Relaxed structures: Ga2AlInAs2Sb2

In Ga2AlInAs2Sb2, a fraction x of the Sb atoms was replaced by Bi. Every composition used one cell of 8 atoms with 2 of these sites, and the atoms and the lattice relaxed.

Ga2AlInAs2Sb2 (Pm), relaxed in PBEsol:
{"group": "Pm", "cell": {"a": 7.334, "b": 4.242, "c": 7.345, "beta": 109.37}, "sites": [["Al", "1b", 0.5053, 0.5, 0.0165], ["As", "1a", 0.3885, 0, 0.1287], ["As", "1b", 0.8651, 0.5, 0.1336], ["Ga", "1a", 0.4941, 0, 0.4848], ["Ga", "1b", 0.9964, 0.5, 0.486], ["In", "1a", 0.0045, 0, 0.013], ["Sb", "1a", 0.8705, 0, 0.612], ["Sb", "1b", 0.3757, 0.5, 0.6254]]}
